Computed properties of MgZn2Cd4O7 (Imm2)

This crystal was modelled from MgZn6O7 (Imm2; itself made from ZnO by substitution) by replacing 66.7% of the Zn by Cd in an ordered pattern.

Method
r2SCAN: meta-GGA DFT (our DFT code), gave the structure
HSE06: hybrid DFT (VASP), at the r2SCAN geometry
PBEsol: plane-wave DFT (our DFT code), relaxed for itself

Computing times, on virtual CPUs of a shared AMD EPYC server
Method | k-points | One run
r2SCAN (our DFT code) | 7×7×7 | 3.8 min on 1 CPU
PBEsol (our DFT code) | 7×7×7 | 2.2 min on 1 CPU
TM (VASP) | 7×7×7 | not given
r2SCAN+D4 (our DFT code) | 7×7×7 | 2.3 min on 1 CPU
r2SCANh (VASP) | 4×4×4 | not given
HSE06 (VASP) | 4×4×4 | not given
One run is the wall time to compute the 14-atom cell from scratch, at fixed geometry with those k-points, plus any analysis of its bands, orbitals and charges, which differs between methods.

Structure
The crystal is orthorhombic, Imm2 (No. 44), with a = 3.383 Å, b = 23.864 Å, c = 4.917 Å. Its sites are O 2b (1/2, 0, 0.220), 4d (0, 0.0690, 0.785), 4d (0, 0.3583, 0.713), 4d (0, 0.2068, 0.771); Mg 2a (0, 0, 0.008); Cd 4d (0, 0.4287, 0.002), 4d (0, 0.2864, 0.991); Zn 4d (0, 0.1390, 0.998). Mg has 4 O at 1.98 to 1.99 Å; Zn has 4 O at 1.96 to 2.00 Å; Cd has 4 O at 2.19 to 2.20 Å.

Properties
Band gap (eV): r2SCAN gives 0.56, HSE06 gives 1.59, PBEsol gives 0.10
Formation energy (eV/atom): r2SCAN gives −1.520, PBEsol gives −1.356
Volume per atom (Å³): r2SCAN gives 14.18, PBEsol gives 14.09
Bulk modulus (GPa): PBEsol gives 116
Harmonic-mean electron mass (m_e): r2SCAN gives 0.137
Harmonic-mean hole mass (m_e): r2SCAN gives 0.41

In r2SCAN the gap is direct; the valence edge is mainly O p; the conduction edge is mainly Cd s and O s.

Stability
At 0 K, r2SCAN finds no imaginary vibration at the zone centre. Its r2SCAN energy of mixing from MgZn6O7 and MgCd6O7 in the Imm2 structure is +10 meV/atom.